Relaxed structures: NaSc2BiO6

In NaSc2BiO6 at 8 GPa, every Na atom was replaced by Li or K. Each began in the structure of NaSc2BiO6, and the atoms and the lattice relaxed at 8 GPa within its symmetry.

NaSc2BiO6 (R3), at 8 GPa, relaxed in r2SCAN (our DFT code):
{"group": "R3", "cell": {"a": 5.397, "c": 14.311}, "sites": [["Bi", "3a", 0, 0, 0.4819], ["Na", "3a", 0, 0, 0.9968], ["O", "9b", 0.0056, 0.316, 0.8758], ["O", "9b", 0.028, 0.6233, 0.0464], ["Sc", "3a", 0, 0, 0.2754], ["Sc", "3a", 0, 0, 0.7769]]}

NaSc2BiO6 (R3), at 8 GPa, relaxed in vdW-DF2 (VASP):
{"group": "R3", "cell": {"a": 5.513, "c": 14.623}, "sites": [["Bi", "3a", 0, 0, 0.4837], ["Na", "3a", 0, 0, 0.9971], ["O", "9b", 0.0133, 0.3161, 0.8759], ["O", "9b", 0.0252, 0.6223, 0.0454], ["Sc", "3a", 0, 0, 0.2764], ["Sc", "3a", 0, 0, 0.7763]]}

NaSc2BiO6 (R3), at 8 GPa, relaxed in WC (GPAW):
{"group": "R3", "cell": {"a": 5.395, "c": 14.257}, "sites": [["Bi", "3a", 0, 0, 0.4822], ["Na", "3a", 0, 0, 0.999], ["O", "9b", 0.008, 0.3161, 0.8756], ["O", "9b", 0.0265, 0.6184, 0.0456], ["Sc", "3a", 0, 0, 0.2753], ["Sc", "3a", 0, 0, 0.7772]]}

NaSc2BiO6 (R3), at 8 GPa, relaxed in r2SCAN+rVV10 (VASP):
{"group": "R3", "cell": {"a": 5.403, "c": 14.282}, "sites": [["Bi", "3a", 0, 0, 0.4822], ["Na", "3a", 0, 0, 0.9961], ["O", "9b", 0.0066, 0.3138, 0.8763], ["O", "9b", 0.0278, 0.6257, 0.046], ["Sc", "3a", 0, 0, 0.2754], ["Sc", "3a", 0, 0, 0.7766]]}

NaSc2BiO6 (R3), at 8 GPa, relaxed in vdW-DF-cx (SIESTA):
{"group": "R3", "cell": {"a": 5.447, "c": 14.254}, "sites": [["Bi", "3a", 0, 0, 0.4851], ["Na", "3a", 0, 0, 0.0013], ["O", "9b", 0.0154, 0.3127, 0.8761], ["O", "9b", 0.0243, 0.617, 0.0438], ["Sc", "3a", 0, 0, 0.2757], ["Sc", "3a", 0, 0, 0.7755]]}

LiSc2BiO6 (R3), at 8 GPa, relaxed in r2SCAN (our DFT code):
{"group": "R3", "cell": {"a": 5.284, "c": 14.136}, "sites": [["Bi", "3a", 0, 0, 0.4821], ["Li", "3a", 0, 0, 0.993], ["O", "9b", 0, 0.3029, 0.8786], ["O", "9b", 0.0076, 0.7068, 0.3795], ["Sc", "3a", 0, 0, 0.2751], ["Sc", "3a", 0, 0, 0.7728]]}

LiSc2BiO6 (R3), at 8 GPa, relaxed in PBEsol (our DFT code):
{"group": "R3", "cell": {"a": 5.273, "c": 14.063}, "sites": [["Bi", "3a", 0, 0, 0.4829], ["Li", "3a", 0, 0, 0.9926], ["O", "9b", 0.002, 0.3012, 0.8791], ["O", "9b", 0.0083, 0.7067, 0.379], ["Sc", "3a", 0, 0, 0.2751], ["Sc", "3a", 0, 0, 0.7723]]}

LiSc2BiO6 (R3), at 8 GPa, relaxed in vdW-DF2 (VASP):
{"group": "R3", "cell": {"a": 5.394, "c": 14.493}, "sites": [["Bi", "3a", 0, 0, 0.5164], ["Li", "3a", 0, 0, 0.0044], ["O", "9b", 0.0367, 0.3622, 0.7885], ["O", "9b", 0.0383, 0.6766, 0.2885], ["Sc", "3a", 0, 0, 0.2274], ["Sc", "3a", 0, 0, 0.7236]]}

LiSc2BiO6 (R3), at 8 GPa, relaxed in WC (GPAW):
{"group": "R3", "cell": {"a": 5.281, "c": 14.077}, "sites": [["Bi", "3a", 0, 0, 0.5171], ["Li", "3a", 0, 0, 0.0078], ["O", "9b", 0.0332, 0.3645, 0.7878], ["O", "9b", 0.0422, 0.6773, 0.2875], ["Sc", "3a", 0, 0, 0.2273], ["Sc", "3a", 0, 0, 0.7247]]}

LiSc2BiO6 (R3), at 8 GPa, relaxed in r2SCAN+rVV10 (VASP):
{"group": "R3", "cell": {"a": 5.29, "c": 14.108}, "sites": [["Bi", "3a", 0, 0, 0.5175], ["Li", "3a", 0, 0, 0.0082], ["O", "9b", 0.0338, 0.3662, 0.7874], ["O", "9b", 0.0378, 0.6722, 0.2875], ["Sc", "3a", 0, 0, 0.2276], ["Sc", "3a", 0, 0, 0.7249]]}

LiSc2BiO6 (R3), at 8 GPa, relaxed in HSE06 (our DFT code):
{"group": "R3", "cell": {"a": 5.272, "c": 14.149}, "sites": [["Bi", "3a", 0, 0, 0.5188], ["Li", "3a", 0, 0, 0.0046], ["O", "9b", 0.0014, 0.3067, 0.1225], ["O", "9b", 0.0421, 0.6756, 0.2869], ["Sc", "3a", 0, 0, 0.2263], ["Sc", "3a", 0, 0, 0.7249]]}

LiSc2BiO6 (R3), at 8 GPa, relaxed in vdW-DF-cx (SIESTA):
{"group": "R3", "cell": {"a": 5.323, "c": 14.083}, "sites": [["Bi", "3a", 0, 0, 0.5142], ["Li", "3a", 0, 0, 0.0078], ["O", "9b", 0.039, 0.6764, 0.289], ["O", "9b", 0.0442, 0.3689, 0.7867], ["Sc", "3a", 0, 0, 0.2295], ["Sc", "3a", 0, 0, 0.7242]]}

KSc2BiO6 (R3), at 8 GPa, relaxed in r2SCAN (our DFT code):
{"group": "R3", "cell": {"a": 5.511, "c": 14.543}, "sites": [["Bi", "3a", 0, 0, 0.4797], ["K", "3a", 0, 0, 0.0169], ["O", "9b", 0.0007, 0.3478, 0.5374], ["O", "9b", 0.0209, 0.5657, 0.0441], ["Sc", "3a", 0, 0, 0.2747], ["Sc", "3a", 0, 0, 0.7814]]}

KSc2BiO6 (R3), at 8 GPa, relaxed in PBEsol (our DFT code):
{"group": "R3", "cell": {"a": 5.495, "c": 14.471}, "sites": [["Bi", "3a", 0, 0, 0.5198], ["K", "3a", 0, 0, 0.9825], ["O", "9b", 0.0178, 0.3355, 0.7955], ["O", "9b", 0.1219, 0.7688, 0.29], ["Sc", "3a", 0, 0, 0.2185], ["Sc", "3a", 0, 0, 0.7254]]}

KSc2BiO6 (R3), at 8 GPa, relaxed in vdW-DF2 (VASP):
{"group": "R3", "cell": {"a": 5.645, "c": 14.783}, "sites": [["Bi", "3a", 0, 0, 0.5176], ["K", "3a", 0, 0, 0.9834], ["O", "9b", 0.0245, 0.335, 0.7957], ["O", "9b", 0.1193, 0.7665, 0.2899], ["Sc", "3a", 0, 0, 0.2198], ["Sc", "3a", 0, 0, 0.7248]]}

KSc2BiO6 (R3), at 8 GPa, relaxed in WC (GPAW):
{"group": "R3", "cell": {"a": 5.494, "c": 14.474}, "sites": [["Bi", "3a", 0, 0, 0.4801], ["K", "3a", 0, 0, 0.0172], ["O", "9b", 0.0022, 0.3508, 0.5378], ["O", "9b", 0.0198, 0.5651, 0.0435], ["Sc", "3a", 0, 0, 0.2747], ["Sc", "3a", 0, 0, 0.7816]]}

KSc2BiO6 (R3), at 8 GPa, relaxed in r2SCAN+rVV10 (VASP):
{"group": "R3", "cell": {"a": 5.52, "c": 14.505}, "sites": [["Bi", "3a", 0, 0, 0.48], ["K", "3a", 0, 0, 0.0176], ["O", "9b", 0.0024, 0.351, 0.5377], ["O", "9b", 0.0202, 0.5658, 0.0435], ["Sc", "3a", 0, 0, 0.2746], ["Sc", "3a", 0, 0, 0.7816]]}

KSc2BiO6 (R3), at 8 GPa, relaxed in HSE06 (our DFT code):
{"group": "R3", "cell": {"a": 5.495, "c": 14.567}, "sites": [["Bi", "3a", 0, 0, 0.5209], ["K", "3a", 0, 0, 0.9842], ["O", "9b", 0.0009, 0.3445, 0.4629], ["O", "9b", 0.1215, 0.7661, 0.2884], ["Sc", "3a", 0, 0, 0.2186], ["Sc", "3a", 0, 0, 0.7251]]}

KSc2BiO6 (R3), at 8 GPa, relaxed in vdW-DF-cx (SIESTA):
{"group": "R3", "cell": {"a": 5.546, "c": 14.438}, "sites": [["Bi", "3a", 0, 0, 0.5168], ["K", "3a", 0, 0, 0.9784], ["O", "9b", 0.0299, 0.3391, 0.7954], ["O", "9b", 0.1222, 0.7715, 0.2921], ["Sc", "3a", 0, 0, 0.2199], ["Sc", "3a", 0, 0, 0.7249]]}
